Relaxed structures: Cd2HgS2Se

In Cd2HgS2Se, one Se atom in 4 was replaced by Cl or Bi. All runs used one cell of 24 atoms, in which the atoms and the lattice relaxed.

Cl substituting for Se in Cd2HgS2Se (P3m1), 1 in 4, relaxed in PBE (VASP):
{"group": "P3m1", "cell": {"a": 8.587, "c": 10.535}, "sites": [["Cd", "1a", 0, 0, 0.3604], ["Cd", "1b", "1/3", "2/3", 0.9844], ["Cd", "3d", 0.3523, 0.1761, 0.9863], ["Cd", "3d", 0.5015, 0.0031, 0.3451], ["Cl", "1a", 0, 0, 0.0821], ["Hg", "1c", "2/3", "1/3", 0.6698], ["Hg", "3d", 0.1672, 0.3343, 0.6663], ["S", "1b", "1/3", "2/3", 0.7431], ["S", "1c", "2/3", "1/3", 0.4198], ["S", "3d", 0.167, 0.3341, 0.415], ["S", "3d", 0.3307, 0.1654, 0.7468], ["Se", "3d", 0.0041, 0.5021, 0.0873]]}

Bi substituting for Se in Cd2HgS2Se (P3m1), 1 in 4, spin-polarized, relaxed in PBE (VASP):
{"group": "P3m1", "cell": {"a": 8.552, "c": 10.703}, "sites": [["Bi", "1a", 0, 0, 0.097], ["Cd", "1a", 0, 0, 0.3632], ["Cd", "1b", "1/3", "2/3", 0.9959], ["Cd", "3d", 0.0027, 0.5013, 0.3418], ["Cd", "3d", 0.3462, 0.1731, 0.9783], ["Hg", "1c", "2/3", "1/3", 0.6508], ["Hg", "3d", 0.1692, 0.3384, 0.6691], ["S", "1b", "1/3", "2/3", 0.756], ["S", "1c", "2/3", "1/3", 0.41], ["S", "3d", 0.1696, 0.3393, 0.4256], ["S", "3d", 0.3385, 0.1693, 0.7405], ["Se", "3d", 0.5007, 0.0014, 0.087]]}
